Relaxed structures: Ti2Co3Al

In Ti2Co3Al, every Ti atom was replaced by Nb, Hf, Ta or W. Each began in the structure of Ti2Co3Al, and the atoms and the lattice relaxed within its symmetry.

Hf2Co3Al (Cmmm), spin-polarized, relaxed in PBEsol:
{"group": "Cmmm", "cell": {"a": 4.253, "b": 12.798, "c": 3.089}, "sites": [["Al", "2a", 0, 0, 0], ["Co", "2c", 0, 0.5, 0.5], ["Co", "4j", 0, 0.1639, 0.5], ["Hf", "4i", 0, 0.3389, 0]]}

W2Co3Al (Cmmm), relaxed in PBEsol:
{"group": "Cmmm", "cell": {"a": 4.208, "b": 12.938, "c": 2.705}, "sites": [["Al", "2a", 0, 0, 0], ["Co", "2c", 0, 0.5, 0.5], ["Co", "4j", 0, 0.1468, 0.5], ["W", "4i", 0, 0.321, 0]]}

W2Co3Al (Cmmm), held on the lattice of Ti2Co3Al, spin-polarized, relaxed in r2SCAN:
{"group": "Cmmm", "cell": {"a": 4.148, "b": 12.441, "c": 2.951}, "sites": [["Al", "2a", 0, 0, 0], ["Co", "2c", 0, 0.5, 0.5], ["Co", "4j", 0, 0.1634, 0.5], ["W", "4i", 0, 0.3319, 0]]}

W2Co3Al (Cmmm), held on the lattice of Ti2Co3Al, spin-polarized, relaxed in PBEsol:
{"group": "Cmmm", "cell": {"a": 4.099, "b": 12.322, "c": 2.921}, "sites": [["Al", "2a", 0, 0, 0], ["Co", "2c", 0, 0.5, 0.5], ["Co", "4j", 0, 0.1474, 0.5], ["W", "4i", 0, 0.3229, 0]]}
